Relaxed structures: SiO2

Biaxial strain was applied to SiO2 in the (10-10) plane. Positive strain is tensile. The atoms and the rest of the lattice relaxed, so that the only stress is the imposed one.

SiO2 (P6222), -0.75% biaxial strain in the (10-10) plane, relaxed in PBEsol (Quantum ESPRESSO):
{"group": "C222", "cell": {"a": 5.045, "b": 8.873, "c": 5.521}, "sites": [["O", "4h", 0, 0.2069, 0.5], ["O", "8l", 0.1895, 0.3959, 0.166], ["Si", "2b", 0, 0.5, 0], ["Si", "4k", 0.25, 0.25, 0.3319]]}

SiO2 (P6222), -0.75% biaxial strain in the (10-10) plane, relaxed in PBE+D3(BJ) (VASP):
{"group": "C222", "cell": {"a": 5.045, "b": 8.872, "c": 5.529}, "sites": [["O", "4h", 0, 0.2064, 0.5], ["O", "8l", 0.1902, 0.3962, 0.166], ["Si", "2b", 0, 0.5, 0], ["Si", "4k", 0.25, 0.25, 0.3319]]}

SiO2 (P6222), +0.75% biaxial strain in the (10-10) plane, relaxed in PBEsol (Quantum ESPRESSO):
{"group": "C222", "cell": {"a": 5.121, "b": 8.735, "c": 5.604}, "sites": [["O", "4g", 0, 0.2086, 0], ["O", "8l", 0.1875, 0.3964, 0.6673], ["Si", "2c", 0, 0.5, 0.5], ["Si", "4k", 0.25, 0.25, 0.8347]]}

SiO2 (P6222), +0.75% biaxial strain in the (10-10) plane, relaxed in PBE+D3(BJ) (VASP):
{"group": "C222", "cell": {"a": 5.121, "b": 8.734, "c": 5.613}, "sites": [["O", "4g", 0, 0.208, 0], ["O", "8l", 0.1884, 0.3967, 0.6673], ["Si", "2c", 0, 0.5, 0.5], ["Si", "4k", 0.25, 0.25, 0.8347]]}

SiO2 (P6222), +1.5% biaxial strain in the (10-10) plane, relaxed in PBE+D3(BJ) (VASP):
{"group": "C222", "cell": {"a": 5.159, "b": 8.665, "c": 5.655}, "sites": [["O", "4g", 0, 0.2088, 0], ["O", "8l", 0.1875, 0.397, 0.6678], ["Si", "2c", 0, 0.5, 0.5], ["Si", "4k", 0.25, 0.25, 0.8361]]}

SiO2 (P6222), +1.5% biaxial strain in the (10-10) plane, other dimensions held, relaxed in PBEsol (Quantum ESPRESSO):
{"group": "C222", "cell": {"a": 5.16, "b": 8.805, "c": 5.646}, "sites": [["O", "4h", 0, 0.2104, 0.5], ["O", "8l", 0.1847, 0.3954, 0.1672], ["Si", "2b", 0, 0.5, 0], ["Si", "4k", 0.25, 0.25, 0.3347]]}

SiO2 (P6222), +1.5% biaxial strain in the (10-10) plane, other dimensions held, relaxed in PBE+D3(BJ) (VASP):
{"group": "C222", "cell": {"a": 5.159, "b": 8.803, "c": 5.655}, "sites": [["O", "4g", 0, 0.2098, 0], ["O", "8l", 0.1856, 0.3957, 0.6672], ["Si", "2c", 0, 0.5, 0.5], ["Si", "4k", 0.25, 0.25, 0.8347]]}

SiO2 (P6222), +1.5% biaxial strain in the (10-10) plane, other dimensions held, relaxed in PBE (CP2K):
{"group": "C222", "cell": {"a": 5.175, "b": 8.831, "c": 5.666}, "sites": [["O", "4g", 0, 0.2104, 0], ["O", "8l", 0.1848, 0.3954, 0.6671], ["Si", "2c", 0, 0.5, 0.5], ["Si", "4k", 0.25, 0.25, 0.8346]]}
